Crystal record: InGaAlAs3 (Pm)

InGaAlAs3 was derived from Ga2AlAs3 (P3m1; itself made from GaAs by substitution) by making a 1 + 1 superlattice of Ga and In (11-20) planes ({110} on the underlying cubic axes).

GPAW relaxed the cell in PBEsol, with GPAW's PBE PAW data sets, plane waves to 550 eV, Gaussian smearing of 0.02 eV. That geometry also served for the hybrid HSE06@PBE (GPAW). A copy was also relaxed with the machine-learned potential PET-OMat-S.

Computing times, on virtual CPUs of a shared server
Method | k-points | One run
PBEsol (GPAW) | 6×4×3 | 4.1 min on 2 CPUs
LAK (VASP) | 6×4×3 | not given
HSE06@PBE (GPAW) | 3×2×2 | 2.2 min on 2 CPUs
PET-OMat-S | n/a | under 1 s on 1 CPU
One run is the wall time to compute the 12-atom cell from scratch, at fixed geometry with those k-points, plus any analysis of its bands, orbitals and charges, which differs between methods.

The crystal is monoclinic (Pm). Its primitive cell in POSCAR format:
InGaAlAs3
1.0
0 0 -4.1121
-0.0069 -7.1288 0
-10.0639 -0.0098 0
Al In Ga As
2 2 2 6
Direct
0 0.334 0.6656
0.5 0.8334 0.6663
0 0.0024 0.0014
0 0.664 0.3333
0.5 0.4964 0.9935
0.5 0.1701 0.3395
0 0.0139 0.2602
0.5 0.4861 0.2394
0 0.6664 0.5932
0.5 0.1682 0.5874
0 0.3436 0.9094
0.5 0.8214 0.9109

Property | Method and value
Band gap (eV) | PBEsol gives 0.39, HSE06@PBE gives 1.15
Formation energy (eV/atom) | PBEsol gives −0.298, PET-OMat-S gives −0.330
Volume per atom (Å³) | PBEsol gives 24.58, PET-OMat-S gives 25.55
Bulk modulus (GPa) | PET-OMat-S gives 57
Harmonic-mean electron mass (m_e) | PBEsol gives 0.033

In PBEsol the gap is direct in this ordered cell; the valence edge is mainly As p; the conduction edge is mainly As s and Ga s. The tight-binding model GFN1-xTB has no result, as it failed a test of convergence.

At 0 K, PET-OMat-S finds no imaginary vibration in a supercell of 24 atoms.